Relaxed structures: Au3CuSn4

In Au3CuSn4, one Sn atom in 24 (site 1 of 4) was replaced by In, Sb or Bi. All runs used one cell of 48 atoms, in which the atoms and the lattice relaxed.

Au3CuSn4 (P-3m1), relaxed in HSE06:
{"group": "P-3m1", "cell": {"a": 4.317, "c": 21.721}, "sites": [["Au", "1a", 0, 0, 0], ["Au", "1b", 0, 0, 0.5], ["Au", "2c", 0, 0, 0.2407], ["Au", "2c", 0, 0, 0.3705], ["Cu", "2c", 0, 0, 0.1207], ["Sn", "2d", "1/3", "2/3", 0.0637], ["Sn", "2d", "1/3", "2/3", 0.3056], ["Sn", "2d", "1/3", "2/3", 0.5647], ["Sn", "2d", "1/3", "2/3", 0.8227]]}

In substituting for Sn (site 1 of 4) in Au3CuSn4 (P-3m1), 1 in 24, relaxed in r2SCAN:
{"group": "P31m", "cell": {"a": 7.452, "c": 21.741}, "sites": [["Au", "3c", 0, 0.3324, 0.5001], ["Au", "3c", 0, 0.3335, 0.37], ["Au", "3c", 0, 0.3335, 0.2396], ["Au", "3c", 0, 0.3335, 0.7606], ["Au", "3c", 0, 0.3352, 0.9999], ["Au", "3c", 0, 0.3361, 0.6302], ["Cu", "3c", 0, 0.3328, 0.1201], ["Cu", "3c", 0, 0.3355, 0.8799], ["In", "1a", 0, 0, 0.8251], ["Sn", "1a", 0, 0, 0.0644], ["Sn", "1a", 0, 0, 0.3053], ["Sn", "1a", 0, 0, 0.5661], ["Sn", "2b", "1/3", "2/3", 0.0653], ["Sn", "2b", "1/3", "2/3", 0.3052], ["Sn", "2b", "1/3", "2/3", 0.5647], ["Sn", "2b", "1/3", "2/3", 0.8246], ["Sn", "3c", 0, 0.6666, 0.4351], ["Sn", "3c", 0, 0.6666, 0.1751], ["Sn", "3c", 0, 0.6686, 0.9343], ["Sn", "3c", 0, 0.6688, 0.695]]}

In substituting for Sn (site 1 of 4) in Au3CuSn4 (P-3m1), 1 in 24, relaxed in PBEsol:
{"group": "P31m", "cell": {"a": 7.415, "c": 21.557}, "sites": [["Au", "3c", 0, 0.3323, 0.4999], ["Au", "3c", 0, 0.3335, 0.7601], ["Au", "3c", 0, 0.3335, 0.6299], ["Au", "3c", 0, 0.3336, 0.2397], ["Au", "3c", 0, 0.3352, 0.0001], ["Au", "3c", 0, 0.336, 0.37], ["Cu", "3c", 0, 0.3327, 0.8797], ["Cu", "3c", 0, 0.3352, 0.1203], ["In", "1a", 0, 0, 0.1752], ["Sn", "1a", 0, 0, 0.4339], ["Sn", "1a", 0, 0, 0.6947], ["Sn", "1a", 0, 0, 0.9358], ["Sn", "2b", "1/3", "2/3", 0.1756], ["Sn", "2b", "1/3", "2/3", 0.4353], ["Sn", "2b", "1/3", "2/3", 0.6948], ["Sn", "2b", "1/3", "2/3", 0.9349], ["Sn", "3c", 0, 0.6665, 0.5649], ["Sn", "3c", 0, 0.6666, 0.8246], ["Sn", "3c", 0, 0.6685, 0.305], ["Sn", "3c", 0, 0.6685, 0.0655]]}

In substituting for Sn (site 1 of 4) in Au3CuSn4 (P-3m1), 1 in 24, relaxed in HSE06:
{"group": "P31m", "cell": {"a": 7.466, "c": 21.75}, "sites": [["Au", "3c", 0, 0.3323, 0.5], ["Au", "3c", 0, 0.3334, 0.2408], ["Au", "3c", 0, 0.3335, 0.3705], ["Au", "3c", 0, 0.3341, 0.7594], ["Au", "3c", 0, 0.3351, 0], ["Au", "3c", 0, 0.3365, 0.6295], ["Cu", "3c", 0, 0.3327, 0.1207], ["Cu", "3c", 0, 0.3357, 0.8794], ["In", "1a", 0, 0, 0.8236], ["Sn", "1a", 0, 0, 0.0633], ["Sn", "1a", 0, 0, 0.3056], ["Sn", "1a", 0, 0, 0.5657], ["Sn", "2b", "1/3", "2/3", 0.0642], ["Sn", "2b", "1/3", "2/3", 0.3056], ["Sn", "2b", "1/3", "2/3", 0.5642], ["Sn", "2b", "1/3", "2/3", 0.8227], ["Sn", "3c", 0, 0.6664, 0.177], ["Sn", "3c", 0, 0.6665, 0.4353], ["Sn", "3c", 0, 0.6685, 0.9356], ["Sn", "3c", 0, 0.669, 0.6945]]}

Sb substituting for Sn (site 1 of 4) in Au3CuSn4 (P-3m1), 1 in 24, relaxed in r2SCAN:
{"group": "P31m", "cell": {"a": 7.468, "c": 21.743}, "sites": [["Au", "3c", 0, 0.332, 0.0001], ["Au", "3c", 0, 0.3327, 0.2394], ["Au", "3c", 0, 0.3331, 0.4999], ["Au", "3c", 0, 0.3332, 0.6301], ["Au", "3c", 0, 0.334, 0.3697], ["Au", "3c", 0, 0.3365, 0.7602], ["Cu", "3c", 0, 0.3322, 0.8798], ["Cu", "3c", 0, 0.3339, 0.1202], ["Sb", "1a", 0, 0, 0.8258], ["Sn", "1a", 0, 0, 0.0656], ["Sn", "1a", 0, 0, 0.3055], ["Sn", "1a", 0, 0, 0.5647], ["Sn", "2b", "1/3", "2/3", 0.0652], ["Sn", "2b", "1/3", "2/3", 0.3048], ["Sn", "2b", "1/3", "2/3", 0.5646], ["Sn", "2b", "1/3", "2/3", 0.825], ["Sn", "3c", 0, 0.6652, 0.9354], ["Sn", "3c", 0, 0.6661, 0.6947], ["Sn", "3c", 0, 0.6666, 0.1753], ["Sn", "3c", 0, 0.6667, 0.4349]]}

Sb substituting for Sn (site 1 of 4) in Au3CuSn4 (P-3m1), 1 in 24, relaxed in PBEsol:
{"group": "P31m", "cell": {"a": 7.431, "c": 21.542}, "sites": [["Au", "3c", 0, 0.3321, 0.0001], ["Au", "3c", 0, 0.3327, 0.2398], ["Au", "3c", 0, 0.333, 0.6299], ["Au", "3c", 0, 0.3333, 0.4999], ["Au", "3c", 0, 0.3339, 0.37], ["Au", "3c", 0, 0.3358, 0.7599], ["Cu", "3c", 0, 0.3319, 0.8797], ["Cu", "3c", 0, 0.3337, 0.1204], ["Sb", "1a", 0, 0, 0.8249], ["Sn", "1a", 0, 0, 0.0652], ["Sn", "1a", 0, 0, 0.3057], ["Sn", "1a", 0, 0, 0.5647], ["Sn", "2b", "1/3", "2/3", 0.0648], ["Sn", "2b", "1/3", "2/3", 0.3051], ["Sn", "2b", "1/3", "2/3", 0.5647], ["Sn", "2b", "1/3", "2/3", 0.8248], ["Sn", "3c", 0, 0.6652, 0.9356], ["Sn", "3c", 0, 0.6661, 0.6944], ["Sn", "3c", 0, 0.6665, 0.1757], ["Sn", "3c", 0, 0.6667, 0.4349]]}

Sb substituting for Sn (site 1 of 4) in Au3CuSn4 (P-3m1), 1 in 24, relaxed in HSE06:
{"group": "P31m", "cell": {"a": 7.481, "c": 21.742}, "sites": [["Au", "3c", 0, 0.332, 0.0001], ["Au", "3c", 0, 0.3326, 0.2405], ["Au", "3c", 0, 0.3329, 0.6296], ["Au", "3c", 0, 0.3332, 0.5], ["Au", "3c", 0, 0.3338, 0.3703], ["Au", "3c", 0, 0.3347, 0.7592], ["Cu", "3c", 0, 0.3317, 0.8792], ["Cu", "3c", 0, 0.3337, 0.1207], ["Sb", "1a", 0, 0, 0.8236], ["Sn", "1a", 0, 0, 0.0642], ["Sn", "1a", 0, 0, 0.3059], ["Sn", "1a", 0, 0, 0.5645], ["Sn", "2b", "1/3", "2/3", 0.0638], ["Sn", "2b", "1/3", "2/3", 0.3053], ["Sn", "2b", "1/3", "2/3", 0.5644], ["Sn", "2b", "1/3", "2/3", 0.823], ["Sn", "3c", 0, 0.665, 0.9364], ["Sn", "3c", 0, 0.6653, 0.6945], ["Sn", "3c", 0, 0.6663, 0.1771], ["Sn", "3c", 0, 0.6667, 0.4351]]}

Bi substituting for Sn (site 1 of 4) in Au3CuSn4 (P-3m1), 1 in 24, relaxed in r2SCAN:
{"group": "P31m", "cell": {"a": 7.483, "c": 21.741}, "sites": [["Au", "3c", 0, 0.6537, 0.2405], ["Au", "3c", 0, 0.6658, 0.3705], ["Au", "3c", 0, 0.6659, 0.6303], ["Au", "3c", 0, 0.6665, 0.5004], ["Au", "3c", 0, 0.6672, 0.9993], ["Au", "3c", 0, 0.6675, 0.7604], ["Bi", "1a", 0, 0, 0.1754], ["Cu", "3c", 0, 0.6586, 0.1196], ["Cu", "3c", 0, 0.6663, 0.8794], ["Sn", "1a", 0, 0, 0.4358], ["Sn", "1a", 0, 0, 0.6943], ["Sn", "1a", 0, 0, 0.9342], ["Sn", "2b", "1/3", "2/3", 0.1748], ["Sn", "2b", "1/3", "2/3", 0.4356], ["Sn", "2b", "1/3", "2/3", 0.6951], ["Sn", "2b", "1/3", "2/3", 0.9346], ["Sn", "3c", 0, 0.3294, 0.3063], ["Sn", "3c", 0, 0.332, 0.0637], ["Sn", "3c", 0, 0.3333, 0.5653], ["Sn", "3c", 0, 0.3335, 0.8243]]}

Bi substituting for Sn (site 1 of 4) in Au3CuSn4 (P-3m1), 1 in 24, relaxed in PBEsol:
{"group": "P31m", "cell": {"a": 7.447, "c": 21.541}, "sites": [["Au", "3c", 0, 0.3325, 0.24], ["Au", "3c", 0, 0.3332, 0.0006], ["Au", "3c", 0, 0.3334, 0.4997], ["Au", "3c", 0, 0.3341, 0.37], ["Au", "3c", 0, 0.3345, 0.6294], ["Au", "3c", 0, 0.3456, 0.7591], ["Bi", "1a", 0, 0, 0.824], ["Cu", "3c", 0, 0.3335, 0.1206], ["Cu", "3c", 0, 0.3415, 0.8802], ["Sn", "1a", 0, 0, 0.0655], ["Sn", "1a", 0, 0, 0.3058], ["Sn", "1a", 0, 0, 0.5643], ["Sn", "2b", "1/3", "2/3", 0.0652], ["Sn", "2b", "1/3", "2/3", 0.3051], ["Sn", "2b", "1/3", "2/3", 0.5643], ["Sn", "2b", "1/3", "2/3", 0.8248], ["Sn", "3c", 0, 0.6664, 0.1759], ["Sn", "3c", 0, 0.6667, 0.4347], ["Sn", "3c", 0, 0.6683, 0.9364], ["Sn", "3c", 0, 0.671, 0.6939]]}
